Relaxed structures: CdZnS2

One point defect at a time was put into CdZnS2: Cd vacancy (site 3 of 4); Cd vacancy (site 4 of 4). The perfect cell has 48 atoms. Its lattice was held, and the atoms relaxed.

CdZnS2 (P3m1), relaxed in PBE (VASP):
{"group": "P3m1", "cell": {"a": 4.009, "c": 26.505}, "sites": [["Cd", "1a", 0, 0, 0.5081], ["Cd", "1a", 0, 0, 0.9899], ["Cd", "1b", "1/3", "2/3", 0.2583], ["Cd", "1c", "2/3", "1/3", 0.124], ["S", "1a", 0, 0, 0.0859], ["S", "1a", 0, 0, 0.6045], ["S", "1b", "1/3", "2/3", 0.3548], ["S", "1b", "1/3", "2/3", 0.7205], ["S", "1b", "1/3", "2/3", 0.9522], ["S", "1c", "2/3", "1/3", 0.2201], ["S", "1c", "2/3", "1/3", 0.4702], ["S", "1c", "2/3", "1/3", 0.8369], ["Zn", "1b", "1/3", "2/3", 0.6317], ["Zn", "1b", "1/3", "2/3", 0.8637], ["Zn", "1c", "2/3", "1/3", 0.3817], ["Zn", "1c", "2/3", "1/3", 0.7479]]}

A neutral Cd vacancy (site 3 of 4) in CdZnS2 (P3m1), 48-atom cell, spin-polarized, relaxed in PBE (VASP):
{"group": "P31m", "cell": {"a": 6.944, "c": 26.505}, "sites": [["Cd", "2b", "1/3", "2/3", 0.2533], ["Cd", "3c", 0, 0.3318, 0.5061], ["Cd", "3c", 0, 0.3339, 0.9924], ["Cd", "3c", 0, 0.6681, 0.1289], ["S", "1a", 0, 0, 0.3559], ["S", "1a", 0, 0, 0.7201], ["S", "1a", 0, 0, 0.9536], ["S", "2b", "1/3", "2/3", 0.3522], ["S", "2b", "1/3", "2/3", 0.7201], ["S", "2b", "1/3", "2/3", 0.9533], ["S", "3c", 0, 0.3334, 0.6033], ["S", "3c", 0, 0.3349, 0.0881], ["S", "3c", 0, 0.6658, 0.4682], ["S", "3c", 0, 0.6668, 0.8372], ["S", "3c", 0, 0.6962, 0.2234], ["Zn", "1a", 0, 0, 0.6308], ["Zn", "1a", 0, 0, 0.8647], ["Zn", "2b", "1/3", "2/3", 0.6308], ["Zn", "2b", "1/3", "2/3", 0.8645], ["Zn", "3c", 0, 0.6667, 0.7478], ["Zn", "3c", 0, 0.6678, 0.3778]]}

A neutral Cd vacancy (site 4 of 4) in CdZnS2 (P3m1), 48-atom cell, spin-polarized, relaxed in PBE (VASP):
{"group": "P31m", "cell": {"a": 6.944, "c": 26.505}, "sites": [["Cd", "1a", 0, 0, 0.9898], ["Cd", "2b", "1/3", "2/3", 0.5035], ["Cd", "2b", "1/3", "2/3", 0.9899], ["Cd", "3c", 0, 0.3332, 0.1253], ["Cd", "3c", 0, 0.6656, 0.2609], ["S", "1a", 0, 0, 0.0861], ["S", "1a", 0, 0, 0.6053], ["S", "2b", "1/3", "2/3", 0.0862], ["S", "2b", "1/3", "2/3", 0.6023], ["S", "3c", 0, 0.3045, 0.4736], ["S", "3c", 0, 0.3326, 0.2213], ["S", "3c", 0, 0.3333, 0.8355], ["S", "3c", 0, 0.6647, 0.357], ["S", "3c", 0, 0.6664, 0.7187], ["S", "3c", 0, 0.6666, 0.9515], ["Zn", "3c", 0, 0.3315, 0.3864], ["Zn", "3c", 0, 0.3327, 0.7455], ["Zn", "3c", 0, 0.6666, 0.8624], ["Zn", "3c", 0, 0.6691, 0.6279]]}
